Relaxed structures: MgH4O2Cl2

Shear strain was applied to MgH4O2Cl2 between [001] and [010]. The strain is the decrease of the right angle between them, in hundredths of a radian. Only the atoms relaxed in the strained cells.

MgH4O2Cl2 (C2/m), +1.12% shear strain between [001] and [010], relaxed in PBE (VASP):
{"group": "P-1", "cell": {"a": 3.718, "b": 5.825, "c": 5.842, "alpha": 93.41, "beta": 100.67, "gamma": 99.75}, "sites": [["Cl", "2i", 0.3876, 0.7728, 0.7725], ["H", "2i", 0.1445, 0.4, 0.7829], ["H", "2i", 0.1515, 0.7807, 0.4002], ["Mg", "1a", 0, 0, 0], ["O", "2i", 0.0067, 0.7587, 0.2385]]}

MgH4O2Cl2 (C2/m), +2.25% shear strain between [001] and [010], relaxed in PBE (VASP):
{"group": "P-1", "cell": {"a": 3.719, "b": 5.817, "c": 5.851, "alpha": 93.41, "beta": 101.13, "gamma": 99.28}, "sites": [["Cl", "2i", 0.3875, 0.7732, 0.7722], ["H", "2i", 0.1429, 0.4002, 0.7844], ["H", "2i", 0.1531, 0.7792, 0.3998], ["Mg", "1a", 0, 0, 0], ["O", "2i", 0.0104, 0.7572, 0.2372]]}

MgH4O2Cl2 (C2/m), +3.38% shear strain between [001] and [010], relaxed in PBE (VASP) (doubtful):
{"group": "P-1", "cell": {"a": 3.719, "b": 5.809, "c": 5.86, "alpha": 93.41, "beta": 101.59, "gamma": 98.82}, "sites": [["Cl", "2i", 0.3874, 0.7734, 0.7721], ["H", "2i", 0.1407, 0.4003, 0.7857], ["H", "2i", 0.1553, 0.778, 0.3997], ["Mg", "1a", 0, 0, 0], ["O", "2i", 0.0146, 0.756, 0.2361]]}
